Cd3HgSeS2Te (Cm)

This crystal was derived from Cd3HgSe3Te (Cm; itself made from CdSe by substitution) by replacing 66.7% of the Se by S in an ordered pattern.

HSE06: hybrid DFT, gave the structure
r2SCAN: meta-GGA DFT, relaxed for itself
PET-MAD-S 1.6: machine-learned potential, relaxed for itself
PBEsol: plane-wave DFT, relaxed for itself

Computing times, on virtual CPUs of a shared AMD EPYC server
Method | k-points | One run
HSE06 | 4×2×4 | 85 s on 2 CPUs
PBEsol | 6×4×6 | 90 s on 1 CPU
r2SCAN | 6×4×6 | 2.9 min on 1 CPU
PET-MAD-S 1.6 | n/a | under 1 s on 1 CPU
One run is the wall time to compute the 8-atom cell from scratch, at fixed geometry with those k-points, plus any analysis of its bands, orbitals and charges, which differs between methods. Semilocal runs correct the energies, forces and stresses of HSE06 for a coarse k-mesh, and a single run's time leaves them out.

Spin-orbit coupling is left out of the properties listed below, though the crystal holds Hg and Te. The formation energy's elemental references include the S8 molecule. The HSE06 k-mesh is coarse, which can put its gap about 0.05 eV off.

The crystal is monoclinic (Cm). Its primitive cell in POSCAR format:
Cd3HgSeS2Te
1.0
0 4.3409 0
-3.5124 0 6.6152
7.9979 -2.1704 0.0054
S Se Cd Te Hg
2 1 3 1 1
Direct
0.9317 0.2688 0.8634
0.19 0.8556 0.38
0.4467 0.7789 0.8934
0.7493 0.0638 0.4985
0.4853 0.1676 0.9707
0.0059 0.661 0.0118
0.6835 0.3511 0.367
0.2593 0.605 0.5185

Hg has 1 S at 2.59, 1 Se at 2.65 and 2 Te at 2.76 Å.

Property | HSE06 | r2SCAN | PET-MAD-S 1.6 | PBEsol
Band gap (eV) | 0.93 | 0.50 | n/a | 0.03
Formation energy (eV/atom) | −0.602 | −0.598 | −0.606 | −0.447
Volume per atom (Å³) | 28.72 | 28.62 | 28.61 | 27.86
Bulk modulus (GPa) | n/a | n/a | 48 | 51
Harmonic-mean electron mass (m_e) | n/a | 0.083 | n/a | n/a
Shear modulus (GPa) | n/a | n/a | 14 | 15

In HSE06 the gap is direct.

At 0 K, HSE06 finds no imaginary vibration at the zone centre.